Relaxed structures: Li2ZrMoO6

In Li2ZrMoO6, a fraction x of the Li atoms was replaced by Na. Every composition used one cell of 10 atoms with 2 of these sites, and the atoms and the lattice relaxed.

Li2ZrMoO6 (R3), relaxed in PBEsol (GPAW):
{"group": "R3", "cell": {"a": 5.18, "c": 13.845}, "sites": [["Li", "3a", 0, 0, 0.2892], ["Li", "3a", 0, 0, 0.7756], ["Mo", "3a", 0, 0, 0.4968], ["O", "9b", 0.0072, 0.6242, 0.2273], ["O", "9b", 0.052, 0.3626, 0.0663], ["Zr", "3a", 0, 0, 0.0013]]}

NaLiZrMoO6 (R3), relaxed in PBE (VASP):
{"group": "R3", "cell": {"a": 5.378, "c": 14.132}, "sites": [["Li", "3a", 0, 0, 0.7786], ["Mo", "3a", 0, 0, 0.4957], ["Na", "3a", 0, 0, 0.267], ["O", "9b", 0.0057, 0.5828, 0.2286], ["O", "9b", 0.0607, 0.3546, 0.0709], ["Zr", "3a", 0, 0, 0.0037]]}

NaLiZrMoO6 (R3), relaxed in PBEsol (GPAW):
{"group": "R3", "cell": {"a": 5.329, "c": 13.927}, "sites": [["Li", "3a", 0, 0, 0.7782], ["Mo", "3a", 0, 0, 0.4958], ["Na", "3a", 0, 0, 0.2664], ["O", "9b", 0.0049, 0.5812, 0.2292], ["O", "9b", 0.0624, 0.3553, 0.0708], ["Zr", "3a", 0, 0, 0.0033]]}

Na2ZrMoO6 (R3), relaxed in PBE (VASP):
{"group": "R3", "cell": {"a": 5.576, "c": 13.928}, "sites": [["Mo", "3a", 0, 0, 0.5017], ["Na", "3a", 0, 0, 0.2411], ["Na", "3a", 0, 0, 0.7376], ["O", "9b", 0.0186, 0.4401, 0.2596], ["O", "9b", 0.1074, 0.7613, 0.0997], ["Zr", "3a", 0, 0, 0.9982]]}
